Mg2Ga3AlO8 (R-3m)

Mg2Ga3AlO8 was modelled from Cd2Ga3AlO8 (R-3m; itself made from CdGa2O4 by substitution) by replacing Cd by Zn, then replacing Zn by Mg.

How was it computed?
We optimised the atoms and lattice with plane-wave PBEsol in VASP, keeping the symmetry. We then ran the hybrid HSE06@PBE (GPAW) on the result. For comparison we relaxed it with the machine-learned potential SevenNet-l3i5+D3(BJ).

Computing times, on virtual CPUs of a shared server
Method | k-points | One run
PBEsol (VASP) | 6×6×6 | not given
HSE06@PBE (GPAW) | 3×3×3 | 2.3 min on 4 CPUs
SevenNet-l3i5+D3(BJ) | n/a | 1.3 s on 1 CPU
One run is the wall time to compute the 14-atom cell from scratch, at fixed geometry with those k-points, plus any analysis of its bands, orbitals and charges, which differs between methods.

Where are the atoms?
{"space_group": "R-3m (No. 166, hexagonal axes)", "abc_angstrom": [5.888, 5.888, 14.297], "angles": [90, 90, 120], "sites": [["O", "18h", 0.1841, 0.3682, 0.0827], ["O", "6c", 0, 0, 0.2614], ["Al", "3b", 0, 0, 0.5], ["Ga", "9e", 0, 0.5, 0], ["Mg", "6c", 0, 0, 0.1247]]}

Mg has 4 O at 1.96 to 1.97 Å; Al has 6 O at 1.94 Å; Ga has 6 O at 1.99 to 2.00 Å.

What does the calculation predict?
Property | Method and value
Band gap (eV) | PBEsol gives 3.48, HSE06@PBE gives 5.24
Formation energy (eV/atom) | PBEsol gives −2.455, SevenNet-l3i5+D3(BJ) gives −2.419
Volume per atom (Å³) | PBEsol gives 10.22, SevenNet-l3i5+D3(BJ) gives 10.32
Bulk modulus (GPa) | SevenNet-l3i5+D3(BJ) gives 173
Harmonic-mean electron mass (m_e) | PBEsol gives 0.304
Harmonic-mean hole mass (m_e) | PBEsol gives 1.41

In PBEsol the gap is direct; the valence edge is mainly O p; the conduction edge is mainly O s and Ga s.

What is known of its stability?
At 0 K, SevenNet-l3i5+D3(BJ) finds no imaginary vibration at the zone centre.